Relaxed structures: YLuAl2O6

In YLuAl2O6, every Y atom was replaced by Sc or La. Each began in the structure of YLuAl2O6, and the atoms and the lattice relaxed within its symmetry.

YLuAl2O6 (P21/c), unstable to distortion according to a learned potential, relaxed in r2SCAN (VASP):
{"group": "P2_1/c", "cell": {"a": 8.765, "b": 5.224, "c": 5.265, "beta": 91.57}, "sites": [["Al", "4e", 0.258, 0.0314, 0.9772], ["Lu", "2d", 0.5, 0, 0.5], ["O", "4e", 0.0978, 0.6316, 0.3625], ["O", "4e", 0.2574, 0.158, 0.3042], ["O", "4e", 0.4084, 0.6395, 0.3499], ["Y", "2c", 0, 0, 0.5]]}

YLuAl2O6 (P21/c), unstable to distortion according to a learned potential, relaxed in PBEsol (VASP):
{"group": "P2_1/c", "cell": {"a": 8.619, "b": 5.248, "c": 5.263, "beta": 91.6}, "sites": [["Al", "4e", 0.2582, 0.0294, 0.984], ["Lu", "2d", 0.5, 0, 0.5], ["O", "4e", 0.0965, 0.6351, 0.3621], ["O", "4e", 0.2562, 0.1565, 0.3136], ["O", "4e", 0.4104, 0.6419, 0.3495], ["Y", "2c", 0, 0, 0.5]]}

ScLuAl2O6 (P21/c), unstable to distortion according to a learned potential, relaxed in r2SCAN (VASP):
{"group": "P2_1/c", "cell": {"a": 8.313, "b": 5.164, "c": 5.185, "beta": 92.97}, "sites": [["Al", "4e", 0.2296, 0.5271, 0.507], ["Lu", "2d", 0.5, 0, 0.5], ["O", "4e", 0.0778, 0.1505, 0.1614], ["O", "4e", 0.2389, 0.6521, 0.1705], ["O", "4e", 0.3983, 0.135, 0.134], ["Sc", "2c", 0, 0, 0.5]]}

ScLuAl2O6 (P21/c), unstable to distortion according to a learned potential, relaxed in PBEsol (VASP):
{"group": "P2_1/c", "cell": {"a": 8.099, "b": 5.192, "c": 5.214, "beta": 94.01}, "sites": [["Al", "4e", 0.224, 0.5271, 0.4987], ["Lu", "2d", 0.5, 0, 0.5], ["O", "4e", 0.0703, 0.1521, 0.1618], ["O", "4e", 0.2402, 0.6512, 0.1613], ["O", "4e", 0.3967, 0.1379, 0.133], ["Sc", "2c", 0, 0, 0.5]]}

LaLuAl2O6 (P21/c), unstable to distortion according to a learned potential, relaxed in PBEsol (VASP):
{"group": "P2_1/c", "cell": {"a": 9.063, "b": 5.279, "c": 5.328, "beta": 93.95}, "sites": [["Al", "4e", 0.2779, 0.0363, 0.9772], ["La", "2c", 0, 0, 0.5], ["Lu", "2d", 0.5, 0, 0.5], ["O", "4e", 0.1098, 0.6091, 0.3852], ["O", "4e", 0.2773, 0.1616, 0.2992], ["O", "4e", 0.4136, 0.6455, 0.3407]]}

LaLuAl2O6 (P21/c), held on the lattice of YLuAl2O6, relaxed in r2SCAN (VASP):
{"group": "P2_1/c", "cell": {"a": 8.765, "b": 5.224, "c": 5.265, "beta": 91.57}, "sites": [["Al", "4e", 0.2756, 0.0378, 0.9855], ["La", "2c", 0, 0, 0.5], ["Lu", "2d", 0.5, 0, 0.5], ["O", "4e", 0.1101, 0.611, 0.3872], ["O", "4e", 0.2729, 0.1598, 0.3075], ["O", "4e", 0.4154, 0.6445, 0.3485]]}

LaLuAl2O6 (P21/c), held on the lattice of YLuAl2O6, relaxed in PBEsol (VASP):
{"group": "P2_1/c", "cell": {"a": 8.619, "b": 5.248, "c": 5.263, "beta": 91.6}, "sites": [["Al", "4e", 0.2767, 0.0361, 0.9912], ["La", "2c", 0, 0, 0.5], ["Lu", "2d", 0.5, 0, 0.5], ["O", "4e", 0.1098, 0.6157, 0.3859], ["O", "4e", 0.2705, 0.1588, 0.315], ["O", "4e", 0.4187, 0.6463, 0.3485]]}
